Computed properties of Rb2AgAuS2 (P-6m2)

This crystal was modelled from Rb2AgAuTe2 (P-6m2) by replacing Te by S.

The geometry is from r2SCAN (VASP, 450 eV cutoff) under symmetry constraints. Values from the hybrid HSE06 (VASP), PBEsol (VASP) and the machine-learned potential PET-MAD-S 1.6+D3(BJ) follow a separate relaxation.

Computing times, on virtual CPUs of a shared Intel Xeon server
Method | k-points | One run
r2SCAN (VASP) | 6×6×3 | not given
r2SCAN (GPAW) | 6×6×3 | 2.1 min on 2 CPUs
PBEsol (VASP) | 6×6×3 | not given
r2SCAN+D3(BJ) (VASP) | 6×6×3 | not given
mBEEF (VASP) | 6×6×3 | not given
HSE06 (VASP) | 4×4×2 | not given
PET-MAD-S 1.6+D3(BJ) | n/a | under 1 s on 1 CPU
One run is the wall time to compute the 6-atom cell from scratch, at fixed geometry with those k-points, plus any analysis of its bands, orbitals and charges, which differs between methods. Semilocal runs correct the energies, forces and stresses of HSE06 (VASP) for a coarse k-mesh, and a single run's time leaves them out.

A machine-learned potential finds that this structure, once disturbed, distorts and gains at least 7 meV per atom. The formation energy's elemental references include the S8 molecule. The HSE06 k-mesh is coarse, which can put its gap about 0.1 eV off.

The crystal is hexagonal, P-6m2 (No. 187), with a = 4.347 Å, c = 9.869 Å. Its sites are Rb 2g (0, 0, 0.249); Ag 1c (1/3, 2/3, 0); S 1d (1/3, 2/3, 1/2), 1e (2/3, 1/3, 0); Au 1f (2/3, 1/3, 1/2).

At 0 K, PBEsol finds no imaginary vibration at the zone centre.

Property | r2SCAN | HSE06 | PBEsol | PET-MAD-S 1.6+D3(BJ)
Band gap (eV) | 0.00 | 0.25 | 0.00 | n/a
Formation energy (eV/atom) | −0.757 | −0.680 | −0.634 | −0.794
Volume per atom (Å³) | 26.92 | 27.14 | 26.10 | 26.19
Bulk modulus (GPa) | n/a | n/a | 40 | 40
Shear modulus (GPa) | n/a | n/a | 13 | 20
Debye temperature from elasticity (K) | n/a | n/a | 172 | 210
Highest TO phonon at Γ (cm⁻¹) | n/a | n/a | 216 | 222

It has no band gap in r2SCAN. The hybrid B1WC in the program VASP has no result, as it ends with partly filled bands, in which exact exchange at long range can trap a run.